Relaxed structures: VSe2

In strained VSe2, one Se atom in 16 was replaced by Cl, As or Sb. All runs used one cell of 24 atoms, in which the atoms and the lattice normal to the strained plane relaxed.

VSe2 (P-3m1), under +1.5% of biaxial strain in the (0001) plane, spin-polarized, relaxed in PBE+D3(BJ):
{"group": "P-3m1", "cell": {"a": 3.342, "c": 5.915}, "sites": [["Se", "2d", "1/3", "2/3", 0.737], ["V", "1a", 0, 0, 0]]}

Cl substituting for Se in VSe2 (P-3m1), under +1.5% of biaxial strain in the (0001) plane, 1 in 16, spin-polarized, relaxed in PBE+D3(BJ):
{"group": "P3m1", "cell": {"a": 6.685, "c": 11.906}, "sites": [["Cl", "1a", 0, 0, 0.3927], ["Se", "1a", 0, 0, 0.8678], ["Se", "1b", "1/3", "2/3", 0.1295], ["Se", "1b", "1/3", "2/3", 0.6426], ["Se", "3d", 0.3305, 0.1652, 0.6263], ["Se", "3d", 0.3316, 0.1658, 0.13], ["Se", "3d", 0.5001, 0.0002, 0.3651], ["Se", "3d", 0.501, 0.0019, 0.8684], ["V", "1c", "2/3", "1/3", 0.001], ["V", "1c", "2/3", "1/3", 0.5008], ["V", "3d", 0.167, 0.3341, 0.9983], ["V", "3d", 0.1841, 0.3682, 0.5004]]}

As substituting for Se in VSe2 (P-3m1), under +1.5% of biaxial strain in the (0001) plane, 1 in 16, spin-polarized, relaxed in PBE+D3(BJ):
{"group": "P3m1", "cell": {"a": 6.685, "c": 11.662}, "sites": [["As", "1a", 0, 0, 0.3607], ["Se", "1a", 0, 0, 0.8683], ["Se", "1b", "1/3", "2/3", 0.1343], ["Se", "1b", "1/3", "2/3", 0.6305], ["Se", "3d", 0.331, 0.1655, 0.1356], ["Se", "3d", 0.3327, 0.1664, 0.6315], ["Se", "3d", 0.5, 0.0001, 0.3657], ["Se", "3d", 0.5004, 0.0009, 0.8689], ["V", "1c", "2/3", "1/3", 0.0029], ["V", "1c", "2/3", "1/3", 0.4981], ["V", "3d", 0.1649, 0.3298, 0.4985], ["V", "3d", 0.1665, 0.3331, 0.0016]]}

Sb substituting for Se in VSe2 (P-3m1), under +1.5% of biaxial strain in the (0001) plane, 1 in 16, spin-polarized, relaxed in PBE+D3(BJ):
{"group": "P3m1", "cell": {"a": 6.685, "c": 11.792}, "sites": [["Sb", "1a", 0, 0, 0.3456], ["Se", "1a", 0, 0, 0.8682], ["Se", "1b", "1/3", "2/3", 0.132], ["Se", "1b", "1/3", "2/3", 0.6376], ["Se", "3d", 0.3297, 0.1649, 0.6318], ["Se", "3d", 0.3325, 0.1662, 0.1318], ["Se", "3d", 0.5004, 0.0007, 0.8681], ["Se", "3d", 0.5009, 0.0019, 0.369], ["V", "1c", "2/3", "1/3", 0.5032], ["V", "1c", "2/3", "1/3", 0.9991], ["V", "3d", 0.1662, 0.3325, 0.0002], ["V", "3d", 0.1734, 0.3467, 0.5038]]}
